Be2HgZnS4 (R3m)

This crystal was derived from Mg2HgZnS4 (R3m; itself made from ZnS by substitution) by replacing Mg by Be.

How was it computed?
The geometry is from r2SCAN (our DFT code, 500 eV cutoff) under symmetry constraints. Single-point runs followed with the hybrid HSE06 (VASP). Values from PBEsol (our DFT code) follow a separate relaxation.

Computing times, on virtual CPUs of a shared AMD EPYC server
Method | k-points | One run
r2SCAN (our DFT code) | 7×7×7 | 54 s on 1 CPU
PBEsol (our DFT code) | 7×7×7 | 28 s on 1 CPU
OFR2 (VASP) | 7×7×7 | not given
HSE06 (VASP) | 4×4×4 | not given
One run is the wall time to compute the 8-atom cell from scratch, at fixed geometry with those k-points, plus any analysis of its bands, orbitals and charges, which differs between methods.

Spin-orbit coupling is left out of the properties listed below, though the crystal holds Hg. The formation energy's elemental references include the S8 molecule.

Where are the atoms?
The crystal is trigonal (R3m). Its primitive cell in extended XYZ format, in Å:
8
Lattice="3.6855 0 0 -1.8427 -3.1917 0 0 2.1278 -12.442" pbc="T T T"
Be 1.843 1.064 -6.352
Be 0 0 -9.089
S 0 0 -2.507
S 1.843 -1.064 -5.694
S 1.843 1.064 -8.434
S 0 0 -11.15
Zn 1.843 -1.064 -3.388
Hg 0 0 -0.043

Be has 4 S at 2.06 to 2.23 Å; Zn has 4 S at 2.30 to 2.31 Å; Hg has 4 S at 2.46 to 2.51 Å.

What does the calculation predict?
Band gap (eV): r2SCAN gives 1.49, HSE06 gives 2.13, PBEsol gives 1.12
Formation energy (eV/atom): r2SCAN gives −0.816, PBEsol gives −0.706
Volume per atom (Å³): r2SCAN gives 18.29, PBEsol gives 17.91
Mean static permittivity: r2SCAN gives 11.4
Bulk modulus (GPa): PBEsol gives 78
Harmonic-mean electron mass (m_e): r2SCAN gives 0.287, PBEsol gives 0.234

In r2SCAN the gap is direct; the valence edge is mainly S p.

What is known of its stability?
At 0 K, r2SCAN finds no imaginary vibration at the zone centre.